Relaxed structures: Ga8P7As

In Ga8P7As, every Ga atom was replaced by Al or In. Each began in the structure of Ga8P7As, and the atoms and the lattice relaxed within its symmetry.

Ga8P7As (Cm), relaxed in PBEsol (VASP):
{"group": "Cm", "cell": {"a": 12.968, "b": 3.85, "c": 13.333, "beta": 99.87}, "sites": [["As", "2a", 0.0889, 0.5, 0.7643], ["Ga", "2a", 0.1532, 0, 0.3574], ["Ga", "2a", 0.154, 0.5, 0.602], ["Ga", "2a", 0.1546, 0.5, 0.111], ["Ga", "2a", 0.1569, 0, 0.8662], ["Ga", "2a", 0.3449, 0.5, 0.6392], ["Ga", "2a", 0.3456, 0, 0.3903], ["Ga", "2a", 0.3469, 0.5, 0.1414], ["Ga", "2a", 0.3478, 0, 0.8932], ["P", "2a", 0.0852, 0, 0.511], ["P", "2a", 0.0864, 0.5, 0.2646], ["P", "2a", 0.0875, 0, 0.0182], ["P", "2a", 0.407, 0, 0.7346], ["P", "2a", 0.4126, 0.5, 0.4844], ["P", "2a", 0.4136, 0, 0.2355], ["P", "2a", 0.415, 0.5, 0.9867]]}

Al8P7As (Cm), held on the lattice of Ga8P7As, relaxed in PBEsol (VASP):
{"group": "Cm", "cell": {"a": 12.968, "b": 3.85, "c": 13.333, "beta": 99.87}, "sites": [["Al", "2a", 0.1502, 0, 0.3568], ["Al", "2a", 0.1512, 0.5, 0.6012], ["Al", "2a", 0.1515, 0.5, 0.1109], ["Al", "2a", 0.1539, 0, 0.8661], ["Al", "2a", 0.3484, 0.5, 0.6397], ["Al", "2a", 0.3486, 0, 0.3907], ["Al", "2a", 0.3497, 0.5, 0.1417], ["Al", "2a", 0.3511, 0, 0.8935], ["As", "2a", 0.089, 0.5, 0.7641], ["P", "2a", 0.0845, 0, 0.5108], ["P", "2a", 0.0856, 0.5, 0.2647], ["P", "2a", 0.0867, 0, 0.0187], ["P", "2a", 0.4078, 0, 0.7346], ["P", "2a", 0.4129, 0.5, 0.4844], ["P", "2a", 0.4138, 0, 0.2354], ["P", "2a", 0.4152, 0.5, 0.9866]]}
